Orthorhombic TaTi2Al6 from first principles

This crystal was built from NbW2Al6 (C222; itself made from WAl2 by substitution) by replacing W by Ti, then replacing Nb by Ta.

Method
Structure relaxed by r2SCAN in the program VASP. Also run on that structure: PBEsol+SOC (GPAW). Relaxed separately: PBEsol (VASP) and the machine-learned potential PET-OMat-S.

Computing times, on virtual CPUs of a shared Intel Xeon server
Method | k-points | One run
r2SCAN (VASP) | 7×7×5 | not given
r2SCAN (GPAW) | 7×7×5 | 2.5 min on 6 CPUs
PBEsol (VASP) | 7×7×5 | not given
PBEsol+SOC (GPAW) | 7×7×5 | 3.8 min on 2 CPUs
SCAN (VASP) | 7×7×5 | not given
PET-OMat-S | n/a | under 1 s on 1 CPU
One run is the wall time to compute the 9-atom cell from scratch, at fixed geometry with those k-points, plus any analysis of its bands, orbitals and charges, which differs between methods.

A machine-learned potential finds that this structure, once disturbed, distorts and gains at least 80 meV per atom. The density of states is a broadened average over interpolated bands, and can be 20% or more from the value at the Fermi level itself.

Structure
data_TaTi2Al6
_symmetry_space_group_name_H-M 'C222'
_symmetry_Int_Tables_number 21
_cell_length_a 5.025
_cell_length_b 8.541
_cell_length_c 6.965
_cell_angle_alpha 90
_cell_angle_beta 90
_cell_angle_gamma 90
loop_
_atom_site_label
_atom_site_fract_x
_atom_site_fract_y
_atom_site_fract_z
Al1 0 0.1708 0.5
Al2 0.2309 0.5902 0.1663
Ta1 0 0.5 0.5
Ti1 0.25 0.25 0.1702

Properties
Formation energy (eV/atom): r2SCAN gives −0.124, PBEsol gives −0.109, PET-OMat-S gives −0.140
Volume per atom (Å³): r2SCAN gives 16.61, PBEsol gives 16.48, PET-OMat-S gives 16.81
Density of states at E_F (states/eV per atom): r2SCAN gives 0.99, PBEsol gives 1.07, PBEsol+SOC gives 1.09

It has no band gap in r2SCAN.

Stability
At 0 K, PET-OMat-S finds it unstable, with imaginary vibration at the zone centre (down to 90i cm⁻¹).